Relaxed structures: BaB2GeO6

In BaB2GeO6, one O atom in 24 was replaced by N, P or S. All runs used one cell of 40 atoms, in which the atoms and the lattice relaxed.

BaB2GeO6 (R-3), relaxed in r2SCAN+rVV10:
{"group": "R-3", "cell": {"a": 4.846, "c": 17.115}, "sites": [["B", "6c", 0, 0, 0.2257], ["Ba", "3a", 0, 0, 0], ["Ge", "3b", 0, 0, 0.5], ["O", "18f", 0.0189, 0.4321, 0.8979]]}

N substituting for O in BaB2GeO6 (R-3), 1 in 24, spin-polarized, relaxed in HSE06:
40
Lattice="4.8414 -2.7919 5.7796 0.0001 5.6047 5.7896 -4.8647 -2.8056 5.7926" pbc="T T T"
Ge -2.443 -1.418 2.928
B -0.001 -0.024 3.922
O 0.972 -0.99 3.991
O 0.355 1.302 3.969
O -1.312 -0.397 4.091
Ba -0.051 -2.777 5.744
Ba -2.431 1.399 5.788
Ba 2.412 1.405 5.77
N 2.119 -2.722 7.539
O 3.749 -1.001 7.492
O -2.811 -2.713 7.558
B 2.425 -1.33 7.648
O -1.106 -1.061 7.582
O -3.385 -0.407 7.582
O 1.444 -0.382 7.581
O -0.39 1.497 7.585
O 1.333 3.141 7.552
O -0.945 3.798 7.615
B -2.435 -1.396 7.667
B 0.004 2.811 7.674
Ge -0.022 0.017 8.692
B -0.027 -2.789 9.705
B -2.457 1.387 9.711
B 2.416 1.406 9.68
O 0.922 -3.774 9.809
O -1.355 -3.12 9.781
O 0.36 -1.473 9.788
O -1.491 0.416 9.799
O 3.354 0.404 9.764
O -3.781 1.037 9.811
O 1.082 1.086 9.795
O -2.094 2.705 9.823
O 2.816 2.716 9.752
Ba 4.839 2.803 11.558
O -0.421 -1.31 13.361
O 1.318 0.285 13.404
O -0.95 1.005 13.353
B -0.018 -0.002 13.46
Ge -0.025 -2.794 14.454
Ge -2.431 1.404 14.454

N substituting for O in BaB2GeO6 (R-3), 1 in 24, spin-polarized, relaxed in PBEsol:
40
Lattice="4.8406 -2.7935 5.741 -0.0058 5.6044 5.7543 -4.8745 -2.8064 5.7632" pbc="T T T"
Ge -2.446 -1.412 2.911
B 0 -0.025 3.904
O 0.387 1.3 3.948
O 0.96 -1.015 3.98
O -1.324 -0.372 4.084
Ba -0.043 -2.771 5.724
Ba 2.41 1.401 5.732
O 3.747 -1.004 7.421
O -2.858 -2.715 7.51
N 2.119 -2.724 7.481
O -1.111 -1.09 7.53
O -3.386 -0.384 7.53
O 1.432 -0.373 7.509
O -0.428 1.495 7.529
O 1.341 3.109 7.499
B -2.453 -1.399 7.622
B 2.412 -1.334 7.591
B -0.002 2.806 7.626
O -0.933 3.818 7.565
Ge -0.037 0.014 8.64
B 2.408 1.402 9.621
O -1.376 -3.099 9.734
B -0.034 -2.793 9.651
O 0.379 -1.477 9.737
O 3.331 0.375 9.709
O 1.062 1.108 9.741
B -2.467 1.389 9.661
O 2.839 2.71 9.697
O 0.901 -3.8 9.761
O -1.519 0.39 9.753
O -3.806 1.066 9.77
O -2.07 2.705 9.774
Ba 2.399 -1.397 11.497
Ba 4.818 2.802 11.491
O -0.464 -1.307 13.277
O 1.318 0.261 13.314
O -0.948 1.03 13.266
B -0.03 0 13.378
Ge -0.037 -2.792 14.372
Ge -2.447 1.402 14.37

N substituting for O in BaB2GeO6 (R-3), 1 in 24, spin-polarized, relaxed in r2SCAN:
40
Lattice="4.8503 -2.8 5.7537 -0.0034 5.6142 5.7634 -4.8785 -2.8123 5.7713" pbc="T T T"
Ge -2.448 -1.42 2.919
B -0.002 -0.027 3.909
O 0.978 -0.992 3.981
O 0.35 1.303 3.95
O -1.313 -0.405 4.085
Ba -0.049 -2.782 5.728
Ba 2.414 1.404 5.742
O 3.749 -0.991 7.447
O -2.823 -2.722 7.527
N 2.14 -2.73 7.506
O -1.117 -1.064 7.548
O -3.402 -0.411 7.545
O 1.432 -0.395 7.537
O -0.392 1.495 7.548
O 1.332 3.145 7.515
B -2.449 -1.402 7.633
B 2.424 -1.336 7.609
B 0.001 2.812 7.639
O -0.951 3.799 7.583
Ge -0.029 0.013 8.655
B 2.417 1.405 9.639
O -1.36 -3.134 9.746
B -0.031 -2.797 9.669
O 3.359 0.402 9.723
B -2.468 1.388 9.675
O 2.817 2.719 9.71
O 0.925 -3.781 9.773
O 0.352 -1.477 9.752
O -1.497 0.417 9.763
O -3.794 1.033 9.775
O 1.081 1.082 9.755
O -2.107 2.709 9.788
Ba 2.41 -1.399 11.517
Ba 4.842 2.804 11.508
O -0.426 -1.315 13.303
O 1.314 0.288 13.343
O -0.961 1.004 13.293
B -0.024 -0.004 13.4
Ge -0.032 -2.803 14.393
Ge -2.444 1.403 14.394

N substituting for O in BaB2GeO6 (R-3), 1 in 24, spin-polarized, relaxed in r2SCAN+rVV10:
40
Lattice="4.8445 -2.7986 5.6989 -0.0053 5.6073 5.7081 -4.8749 -2.8101 5.7187" pbc="T T T"
Ge -2.446 -1.419 2.895
B -0.002 -0.029 3.881
O 0.345 1.301 3.917
O 0.982 -0.99 3.953
O -1.311 -0.413 4.059
Ba -0.047 -2.78 5.678
Ba 2.408 1.401 5.685
O -2.82 -2.723 7.45
N 2.143 -2.731 7.427
O 3.741 -0.985 7.363
O 1.33 3.142 7.436
B 2.419 -1.336 7.527
O -1.119 -1.061 7.47
O -3.404 -0.413 7.465
O 1.423 -0.399 7.454
O -0.392 1.49 7.468
O -0.953 3.793 7.507
B -2.45 -1.401 7.554
B 0 2.807 7.56
Ge -0.032 0.012 8.574
B -0.032 -2.795 9.587
O 3.355 0.4 9.636
B -2.469 1.384 9.594
B 2.412 1.402 9.554
O 2.812 2.715 9.622
O 0.926 -3.776 9.691
O -1.359 -3.135 9.663
O 0.347 -1.474 9.668
O -1.495 0.416 9.68
O -3.793 1.026 9.693
O 1.078 1.077 9.67
O -2.112 2.706 9.707
Ba 2.405 -1.4 11.407
Ba 4.833 2.799 11.399
O -0.428 -1.316 13.17
O 1.31 0.287 13.211
O -0.965 1 13.159
B -0.027 -0.005 13.266
Ge -0.036 -2.803 14.256
Ge -2.444 1.399 14.258

P substituting for O in BaB2GeO6 (R-3), 1 in 24, spin-polarized, relaxed in HSE06:
40
Lattice="5.0173 -2.837 6.0351 0.1593 5.6684 5.8974 -4.7018 -2.8391 5.7674" pbc="T T T"
Ge 0.067 2.822 2.982
O 1.071 -0.997 4.033
B 0.069 -0.058 4
O 0.356 1.282 4.099
O -1.237 -0.49 4.186
Ba -2.269 1.417 5.838
P 2.199 -2.939 7.327
O -2.466 -2.724 7.578
O -0.78 -1.044 7.721
O -3.075 -0.414 7.737
O -0.074 1.512 7.679
O 1.617 3.214 7.696
B -2.116 -1.397 7.779
B 2.74 -1.203 7.825
B 0.299 2.831 7.834
O 4.084 -1.073 7.859
O 1.849 -0.198 7.853
O -0.67 3.785 7.873
Ge 0.275 0.065 8.844
Ge -2.25 4.155 8.915
O -1.102 -3.089 9.827
B -2.281 1.358 9.833
B 0.229 -2.769 9.888
O -1.229 0.492 9.911
B 2.675 1.468 9.922
O 3.129 2.766 9.929
O 0.632 -1.446 9.96
O -3.567 0.918 9.962
O 1.32 1.183 9.975
O 1.152 -3.761 10.149
O 3.583 0.436 10.092
O -2.062 2.705 10.056
Ba -2.169 -1.369 11.643
Ba -0.064 2.862 11.551
Ba -4.46 2.789 11.662
O -0.479 0.96 13.545
O -0.048 -1.406 13.618
B 0.38 -0.105 13.766
O 1.724 0.062 13.921
Ge -1.973 1.421 14.622

P substituting for O in BaB2GeO6 (R-3), 1 in 24, spin-polarized, relaxed in PBEsol:
40
Lattice="5.014 -2.8287 5.9815 0.1584 5.6741 5.8562 -4.7074 -2.8351 5.7213" pbc="T T T"
Ge 0.06 2.818 2.964
O 1.063 -1.023 4.021
B 0.067 -0.066 3.982
O 0.377 1.276 4.082
O -1.25 -0.481 4.183
Ba -2.271 1.414 5.797
P 2.192 -2.949 7.229
O -2.498 -2.712 7.501
O -0.773 -1.052 7.638
O -0.096 1.528 7.584
O 1.632 3.21 7.624
B -2.122 -1.385 7.712
B 2.733 -1.214 7.743
O -3.066 -0.38 7.676
O 4.088 -1.102 7.788
O 1.858 -0.182 7.771
B 0.301 2.845 7.766
O -0.654 3.825 7.822
Ge 0.274 0.081 8.763
Ge -2.266 4.171 8.856
O -1.123 -3.035 9.745
B 0.223 -2.744 9.811
O -1.24 0.49 9.834
B -2.296 1.365 9.76
B 2.676 1.488 9.847
O 0.659 -1.425 9.888
O -3.587 0.92 9.919
O 1.308 1.24 9.882
O 3.172 2.779 9.864
O 3.559 0.427 10.024
O -2.076 2.714 10.005
O 1.125 -3.76 10.086
Ba -2.191 -1.352 11.54
Ba -0.084 2.875 11.467
Ba -4.466 2.786 11.58
O -0.461 0.998 13.427
O -0.089 -1.395 13.493
B 0.372 -0.097 13.652
O 1.728 0.037 13.813
Ge -1.976 1.441 14.51

P substituting for O in BaB2GeO6 (R-3), 1 in 24, spin-polarized, relaxed in r2SCAN:
40
Lattice="5.0191 -2.8441 6.0111 0.1497 5.6734 5.8777 -4.7172 -2.8429 5.7575" pbc="T T T"
Ge 0.061 2.822 2.97
O 1.074 -1.001 4.03
B 0.067 -0.061 3.99
O 0.356 1.282 4.082
O -1.243 -0.492 4.178
Ba -2.284 1.418 5.822
P 2.197 -2.951 7.292
O -2.491 -2.73 7.561
O -0.088 1.508 7.646
O -0.793 -1.051 7.698
O -3.093 -0.413 7.713
O 1.609 3.213 7.669
B -2.135 -1.4 7.758
B 2.729 -1.214 7.792
O 4.078 -1.081 7.824
O 1.838 -0.204 7.828
B 0.287 2.829 7.808
O -0.683 3.786 7.856
Ge 0.263 0.064 8.817
Ge -2.271 4.161 8.892
O -1.113 -3.093 9.8
B -2.299 1.359 9.807
B 0.22 -2.771 9.863
O 0.622 -1.444 9.937
O -1.24 0.496 9.883
O -3.585 0.91 9.942
O 1.313 1.188 9.943
B 2.671 1.469 9.89
O 3.132 2.767 9.894
O -2.087 2.709 10.034
O 1.147 -3.763 10.126
O 3.579 0.432 10.06
Ba -0.084 2.864 11.516
Ba -2.185 -1.376 11.608
Ba -4.487 2.784 11.631
O -0.498 0.96 13.498
O -0.075 -1.415 13.572
B 0.358 -0.111 13.722
O 1.705 0.048 13.885
Ge -1.997 1.42 14.581

P substituting for O in BaB2GeO6 (R-3), 1 in 24, spin-polarized, relaxed in r2SCAN+rVV10:
40
Lattice="5.0107 -2.8421 5.956 0.1453 5.663 5.8243 -4.7112 -2.8372 5.708" pbc="T T T"
Ge 0.056 2.814 2.94
O 1.079 -1.002 4.008
B 0.069 -0.066 3.964
O 0.353 1.277 4.049
O -1.24 -0.497 4.157
P 2.193 -2.962 7.213
O -2.492 -2.726 7.489
O -0.794 -1.05 7.621
O -3.093 -0.411 7.638
O -0.086 1.502 7.554
O 1.604 3.211 7.591
B -2.136 -1.397 7.683
B 2.72 -1.221 7.708
O 4.069 -1.089 7.741
O 1.832 -0.209 7.746
B 0.285 2.822 7.731
O -0.686 3.775 7.796
Ge 0.261 0.066 8.731
Ge -2.276 4.155 8.823
O -1.111 -3.085 9.716
B -2.305 1.359 9.728
B 0.22 -2.759 9.786
O -1.236 0.508 9.793
O 1.309 1.195 9.849
B 2.668 1.468 9.802
O 3.137 2.763 9.806
O 0.617 -1.431 9.859
O -3.585 0.895 9.867
O 3.57 0.427 9.973
O -2.111 2.708 9.97
O 1.149 -3.745 10.056
Ba -0.09 2.857 11.41
Ba -2.186 -1.37 11.498
Ba -4.485 2.774 11.531
Ba 2.725 -1.426 11.726
O -0.085 -1.419 13.438
O -0.5 0.958 13.364
B 0.35 -0.116 13.593
O 1.695 0.037 13.771
Ge -1.997 1.418 14.45

S substituting for O in BaB2GeO6 (R-3), 1 in 24, relaxed in HSE06:
40
Lattice="5.026 -2.8528 6.0182 0.1585 5.6784 5.8708 -4.6706 -2.8308 5.7288" pbc="T T T"
Ge 0.073 2.837 2.984
O 1.069 -0.991 4.028
B 0.08 -0.04 3.967
O -1.241 -0.447 4.08
O 0.374 1.297 4.105
Ba -2.249 1.407 5.801
Ba 0.166 5.64 5.883
S 2.187 -2.874 7.342
O -2.454 -2.728 7.544
B -2.105 -1.401 7.741
O -0.77 -1.047 7.689
O -3.058 -0.413 7.69
O -0.073 1.499 7.656
O 1.623 3.191 7.685
B 2.751 -1.208 7.808
O 1.86 -0.206 7.813
B 0.304 2.815 7.804
O -0.658 3.777 7.808
O 4.089 -1.079 7.867
Ge 0.287 0.05 8.813
Ge -2.202 4.158 8.826
O -1.054 -3.117 9.778
B 0.278 -2.791 9.809
B -2.241 1.375 9.789
O 0.655 -1.462 9.925
O -1.213 0.48 9.882
O -3.539 0.964 9.904
O 1.33 1.162 9.949
B 2.679 1.461 9.896
O 3.114 2.763 9.915
O 1.209 -3.785 10.04
O -1.995 2.716 9.97
O 3.598 0.439 10.071
Ba -0.023 2.859 11.543
Ba -2.105 -1.371 11.592
O -0.468 0.952 13.47
O 0.023 -1.395 13.561
B 0.42 -0.083 13.685
O 1.769 0.132 13.791
Ge -1.949 1.422 14.556

S substituting for O in BaB2GeO6 (R-3), 1 in 24, relaxed in PBEsol:
40
Lattice="5.0316 -2.8501 5.9756 0.1628 5.6856 5.8318 -4.6679 -2.8285 5.6814" pbc="T T T"
Ge 0.072 2.838 2.969
B 0.084 -0.045 3.948
O 1.061 -1.018 4.016
O -1.251 -0.433 4.067
O 0.402 1.293 4.094
Ba -2.242 1.404 5.76
Ba 0.167 5.643 5.842
S 2.175 -2.872 7.272
O -2.477 -2.719 7.469
O -0.75 -1.064 7.619
O -3.034 -0.38 7.633
O -0.089 1.508 7.577
O 1.646 3.177 7.623
B -2.098 -1.394 7.68
B 2.76 -1.212 7.747
B 0.313 2.824 7.741
O -0.634 3.812 7.743
O 4.109 -1.108 7.81
O 1.886 -0.183 7.751
Ge 0.297 0.06 8.746
Ge -2.2 4.172 8.757
O -1.062 -3.076 9.703
B 0.285 -2.777 9.738
B -2.243 1.38 9.717
O -1.215 0.473 9.816
B 2.69 1.475 9.831
O 0.691 -1.449 9.867
O -3.549 0.977 9.856
O 1.327 1.209 9.877
O -1.987 2.725 9.906
O 3.164 2.772 9.857
O 1.196 -3.796 9.976
O 3.588 0.426 10.015
Ba -2.102 -1.361 11.5
Ba -0.034 2.871 11.462
O 0.004 -1.389 13.443
O -0.441 0.983 13.355
B 0.428 -0.077 13.575
O 1.789 0.112 13.681
Ge -1.937 1.436 14.448

S substituting for O in BaB2GeO6 (R-3), 1 in 24, relaxed in r2SCAN:
40
Lattice="5.0321 -2.8585 5.9957 0.1533 5.6865 5.8519 -4.6834 -2.8345 5.7144" pbc="T T T"
Ge 0.07 2.839 2.975
O 1.074 -0.993 4.022
B 0.081 -0.042 3.956
O -1.244 -0.451 4.071
O 0.374 1.297 4.093
Ba -2.259 1.408 5.784
Ba 0.166 5.645 5.863
S 2.18 -2.88 7.315
O -2.47 -2.732 7.521
O -0.079 1.498 7.623
B -2.116 -1.403 7.717
O -0.777 -1.051 7.664
O -3.07 -0.412 7.667
O 1.619 3.197 7.657
B 2.75 -1.213 7.779
O 4.091 -1.086 7.837
O 1.859 -0.206 7.79
B 0.297 2.817 7.776
O -0.668 3.78 7.785
Ge 0.283 0.051 8.785
Ge -2.216 4.165 8.8
O -1.061 -3.121 9.747
B 0.274 -2.792 9.782
B -2.255 1.377 9.76
O 0.649 -1.458 9.902
O -1.217 0.489 9.851
O -3.552 0.955 9.883
O 1.329 1.168 9.919
B 2.681 1.464 9.865
O -2.02 2.723 9.945
O 3.122 2.768 9.881
O 1.209 -3.786 10.017
O 3.601 0.439 10.041
Ba -0.037 2.865 11.498
Ba -2.114 -1.373 11.553
O -0.48 0.953 13.419
O 0.006 -1.401 13.512
B 0.407 -0.086 13.638
O 1.759 0.123 13.751
Ge -1.963 1.425 14.51

S substituting for O in BaB2GeO6 (R-3), 1 in 24, relaxed in r2SCAN+rVV10:
40
Lattice="5.0245 -2.8542 5.9414 0.1511 5.6785 5.8008 -4.6774 -2.8286 5.6643" pbc="T T T"
Ge 0.068 2.832 2.949
B 0.083 -0.045 3.931
O 1.079 -0.993 3.998
O -1.241 -0.457 4.048
O 0.372 1.294 4.064
Ba -2.258 1.404 5.732
Ba 0.166 5.633 5.813
S 2.171 -2.881 7.242
O -2.471 -2.727 7.447
O -0.077 1.495 7.536
B -2.114 -1.399 7.643
O -0.775 -1.048 7.588
O -3.066 -0.407 7.596
O 1.616 3.197 7.58
B 2.744 -1.216 7.702
O 1.858 -0.206 7.714
B 0.295 2.814 7.698
O -0.671 3.774 7.72
O 4.087 -1.091 7.759
Ge 0.283 0.055 8.703
Ge -2.219 4.162 8.729
O -1.059 -3.112 9.662
B 0.274 -2.78 9.704
B -2.259 1.377 9.682
O 0.646 -1.446 9.824
O -1.212 0.501 9.765
O -3.551 0.943 9.81
O 1.326 1.174 9.831
B 2.679 1.465 9.781
O 3.126 2.767 9.795
O 1.209 -3.771 9.944
O -2.041 2.724 9.876
O 3.594 0.437 9.957
Ba -2.113 -1.367 11.445
Ba -0.043 2.863 11.39
O -0.483 0.955 13.286
O -0.001 -1.402 13.382
B 0.401 -0.086 13.509
O 1.752 0.119 13.631
Ge -1.961 1.426 14.38
